Relaxed structures: NiAl

Films of NiAl with (110) faces were cut to different thicknesses. Each has the bulk's composition, and bare surfaces. The in-plane lattice was held at the bulk's, and all atoms relaxed.

The (110) surface of NiAl (Pm-3m), 14.3 Å film, relaxed in PBE (Quantum ESPRESSO):
14
Lattice="2.8928 0 0 0 4.0911 0 0 0 25.2737" pbc="T T F"
Al 0 2.046 6.413
Ni 1.446 0 6.591
Al 0 0 8.533
Ni 1.446 2.046 8.565
Ni 1.446 0 10.576
Al 0 2.046 10.596
Al 0 0 12.637
Ni 1.446 2.046 12.637
Ni 1.446 0 14.698
Al 0 2.046 14.678
Al 0 0 16.74
Ni 1.446 2.046 16.709
Ni 1.446 0 18.683
Al 0 2.046 18.861

The (110) surface of NiAl (Pm-3m), 18.4 Å film, relaxed in PBE (Quantum ESPRESSO):
18
Lattice="2.8928 0 0 0 4.0911 0 0 0 29.3649" pbc="T T F"
Al 0 2.046 6.421
Ni 1.446 0 6.598
Al 0 0 8.537
Ni 1.446 2.046 8.565
Ni 1.446 0 10.576
Al 0 2.046 10.596
Al 0 0 12.632
Ni 1.446 2.046 12.638
Ni 1.446 0 14.682
Al 0 2.046 14.682
Al 0 0 16.733
Ni 1.446 2.046 16.727
Ni 1.446 0 18.789
Al 0 2.046 18.769
Al 0 0 20.828
Ni 1.446 2.046 20.8
Ni 1.446 0 22.767
Al 0 2.046 22.944
